Relaxed structures: LaPd2As2

Biaxial strain was applied to LaPd2As2 in the (001) plane. Positive strain is tensile. Indices refer to the conventional cell of the ordered crystal (I4/mmm). The atoms and the rest of the lattice relaxed, so that the only stress is the imposed one.

LaPd2As2 (I4/mmm), relaxed in LDA (our DFT code):
{"group": "I4/mmm", "cell": {"a": 4.246, "c": 10.287}, "sites": [["As", "4e", 0, 0, 0.3789], ["La", "2a", 0, 0, 0], ["Pd", "4d", 0, 0.5, 0.25]]}

LaPd2As2 (I4/mmm), -2% biaxial strain in the (001) plane, relaxed in LDA (our DFT code):
{"group": "I4/mmm", "cell": {"a": 4.161, "c": 10.557}, "sites": [["As", "4e", 0, 0, 0.381], ["La", "2a", 0, 0, 0], ["Pd", "4d", 0, 0.5, 0.25]]}

LaPd2As2 (I4/mmm), -2% biaxial strain in the (001) plane, relaxed in PBE (CP2K):
{"group": "I4/mmm", "cell": {"a": 4.265, "c": 10.904}, "sites": [["As", "4e", 0, 0, 0.3816], ["La", "2a", 0, 0, 0], ["Pd", "4d", 0, 0.5, 0.25]]}

LaPd2As2 (I4/mmm), -1% biaxial strain in the (001) plane, relaxed in LDA (our DFT code):
{"group": "I4/mmm", "cell": {"a": 4.204, "c": 10.417}, "sites": [["As", "4e", 0, 0, 0.38], ["La", "2a", 0, 0, 0], ["Pd", "4d", 0, 0.5, 0.25]]}

LaPd2As2 (I4/mmm), -1% biaxial strain in the (001) plane, relaxed in PBE (CP2K):
{"group": "I4/mmm", "cell": {"a": 4.308, "c": 10.755}, "sites": [["As", "4e", 0, 0, 0.3807], ["La", "2a", 0, 0, 0], ["Pd", "4d", 0, 0.5, 0.25]]}

LaPd2As2 (I4/mmm), +1% biaxial strain in the (001) plane, relaxed in LDA (our DFT code):
{"group": "I4/mmm", "cell": {"a": 4.289, "c": 10.163}, "sites": [["As", "4e", 0, 0, 0.3778], ["La", "2a", 0, 0, 0], ["Pd", "4d", 0, 0.5, 0.25]]}

LaPd2As2 (I4/mmm), +1% biaxial strain in the (001) plane, relaxed in PBE (CP2K):
{"group": "I4/mmm", "cell": {"a": 4.395, "c": 10.483}, "sites": [["As", "4e", 0, 0, 0.3786], ["La", "2a", 0, 0, 0], ["Pd", "4d", 0, 0.5, 0.25]]}

LaPd2As2 (I4/mmm), +2% biaxial strain in the (001) plane, relaxed in LDA (our DFT code):
{"group": "I4/mmm", "cell": {"a": 4.331, "c": 10.043}, "sites": [["As", "4e", 0, 0, 0.3765], ["La", "2a", 0, 0, 0], ["Pd", "4d", 0, 0.5, 0.25]]}

LaPd2As2 (I4/mmm), +2% biaxial strain in the (001) plane, relaxed in PBE (VASP):
{"group": "I4/mmm", "cell": {"a": 4.431, "c": 10.288}, "sites": [["As", "4e", 0, 0, 0.3769], ["La", "2a", 0, 0, 0], ["Pd", "4d", 0, 0.5, 0.25]]}

LaPd2As2 (I4/mmm), +2% biaxial strain in the (001) plane, relaxed in r2SCAN (our DFT code):
{"group": "I4/mmm", "cell": {"a": 4.416, "c": 10.199}, "sites": [["As", "4e", 0, 0, 0.3773], ["La", "2a", 0, 0, 0], ["Pd", "4d", 0, 0.5, 0.25]]}

LaPd2As2 (I4/mmm), +2% biaxial strain in the (001) plane, other dimensions held, relaxed in LDA (our DFT code):
{"group": "I4/mmm", "cell": {"a": 4.331, "c": 10.288}, "sites": [["As", "4e", 0, 0, 0.3769], ["La", "2a", 0, 0, 0], ["Pd", "4d", 0, 0.5, 0.25]]}

LaPd2As2 (I4/mmm), +2% biaxial strain in the (001) plane, other dimensions held, relaxed in PBE (CP2K):
{"group": "I4/mmm", "cell": {"a": 4.439, "c": 10.615}, "sites": [["As", "4e", 0, 0, 0.3779], ["La", "2a", 0, 0, 0], ["Pd", "4d", 0, 0.5, 0.25]]}
